AlNi2Cu2 (R-3m)

AlNi2Cu2 was derived from CoNi2Cu2 (R-3m; itself made from Ni by substitution) by replacing Co by Al.

How was it computed?
VASP relaxed the cell in PBEsol, with PBE PAW potentials (Al, Ni, Cu), a 500 eV cutoff, Gaussian smearing of 0.1 eV. A copy was also relaxed with the machine-learned potential PET-OMat-S.

Computing times, on virtual CPUs of a shared server
Method | k-points | One run
PBEsol (VASP) | 16×16×16 | 82 s on 6 CPUs
r2SCAN (VASP) | 16×16×16 | 6.7 min on 8 CPUs
PET-OMat-S | n/a | under 1 s on 1 CPU
One run is the wall time to compute the 5-atom cell from scratch, at fixed geometry with those k-points, plus any analysis of its bands, orbitals and charges, which differs between methods.

The density of states is a broadened average over interpolated bands, and can be 20% or more from the value at the Fermi level itself. The properties listed below are for a state with no moment on Ni.

What does the calculation predict?
Formation energy (eV/atom): PBEsol gives −0.132, PET-OMat-S gives −0.143
Volume per atom (Å³): PBEsol gives 11.47, PET-OMat-S gives 11.86
Bulk modulus (GPa): PET-OMat-S gives 149
Density of states at E_F (states/eV per atom): PBEsol gives 0.64

It has no band gap in PBEsol, and the states at the Fermi level are mainly Ni d. The force field EAM disagrees on the bulk modulus, giving 92 GPa.

What is known of its stability?
At 0 K, PET-OMat-S finds no imaginary vibration in a supercell of 80 atoms.

Where are the atoms?
The crystal is trigonal (R-3m). Its primitive cell in POSCAR format:
AlNi2Cu2
1.0
0 1.2948 -2.2427
0 -2.5896 0
-9.8751 0 1.4951
Al Ni Cu
1 2 2
Direct
0 0.5 0.5
0.7965 0.8982 0.6947
0.2035 0.1018 0.3053
0.4014 0.7007 0.1022
0.5986 0.2993 0.8978